Crystal record: Cs2Li2CrO4 (P-1)

The starting structure is that of Cs2Li2TiO4 (P-1), with Ti replaced by Cr.

VASP relaxed the atoms and the lattice in PBE+U, with PBE PAW potentials (Li_sv, O, Cr_pv, Cs_sv), a 520 eV cutoff, Gaussian smearing of 0.05 eV, U = 3.7 eV on Cr d and 4×4×3 k-points along the computed cell's own vectors. r2SCAN was run once at that geometry, with no U, from the same starting spins. Its potential for Cr has the 3p shell in the core. The spins are collinear and spin–orbit coupling is left out, so no moment has an orbital part. An atom's moment is the part within a sphere round it, so the atoms' moments needn't add up to the cell's. In a test, such moments on V to Ni lay typically 0.2 to 0.4 μB from measured ordered moments. In a test, a search of spin orders like the one below ended with antiparallel spins for three in four known antiferromagnets, and with parallel ones for seven in eight ferromagnets.

Computing times, on virtual CPUs of a shared server
Method | k-points | Work | Runs | Total CPU time
PBE+U (VASP) | 4×4×3 | 1 cell of 18 atoms, relaxed | 5 | 96 min
r2SCAN (VASP) | 4×4×3 | 1 cell of 18 atoms, fixed geometry | 1 | 49 min
A total includes any relaxation, mostly from another method's geometry, and further runs for band edges, spin states, other properties or references, whose cells and meshes can differ.

The PBE+U formation energy is against the pure elements, each relaxed by the same method but with no U on Cr. It includes the fitted corrections of Wang et al. (2021) that the Materials Project uses: −0.687 eV for each O and −1.999 eV for each Cr. In a test on known compounds, such values lay typically 0.05 eV per atom from measured enthalpies, and over 0.18 in one case of ten. It doesn't show whether the crystal is stable against other compounds.

The crystal is triclinic (P-1). Its 18-atom cell in extended XYZ format, in Å:
18
Lattice="5.7702 0.0245 -0.0436 0.3711 5.879 -0.0376 2.4617 0.8466 9.2632" pbc="T T T"
Li 6.515 1.495 4.069
Li 2.088 5.255 5.113
Li 5.264 3.822 3.848
Li 3.339 2.928 5.334
O 2.097 3.964 6.557
O 6.506 2.787 2.625
O 6.492 5.415 3.668
O 2.111 1.335 5.514
O 2.072 4.787 1.037
O 6.531 1.963 8.145
O 3.288 4.129 3.716
O 5.315 2.621 5.466
Cr 1.765 4.253 2.687
Cr 6.838 2.498 6.495
Cs 4.844 5.638 6.478
Cs 3.758 1.112 2.704
Cs 4.815 4.324 0.045
Cs 3.788 2.426 9.137

Spin moments in μB, in the same order of atoms:
PBE+U: 0.00 0.00 0.00 0.00 −0.01 −0.01 0.00 0.00 −0.03 −0.03 0.00 0.00 1.98 1.98 0.00 0.00 0.00 0.00
r2SCAN: 0.00 0.00 0.00 0.00 0.02 0.02 0.03 0.03 −0.01 −0.01 0.02 0.02 1.85 1.85 0.00 0.00 0.00 0.00

Property | Method and value
Net spin moment of the 18-atom cell | PBE+U gives 4.00 μB, r2SCAN gives 4.00 μB
Formation energy | PBE+U gives −2.029 eV/atom
Volume | PBE+U gives 17.50 Å³ per atom

In PBE+U the state given has parallel spins, and a gap at the computed k-points. Its spins started with sizes of 4 μB on Cr. The crystal was first relaxed from a start with parallel spins, and one other pattern of signs was then tried at that geometry. The first state is the one given. The other had antiparallel spins that cancel, and lay within 1 meV per atom of Cr of it, above or below. So small a difference leaves the true order open. The relaxation kept the symmetry of the atoms and their starting spins. Any distortions of under 0.02 Å were then averaged out.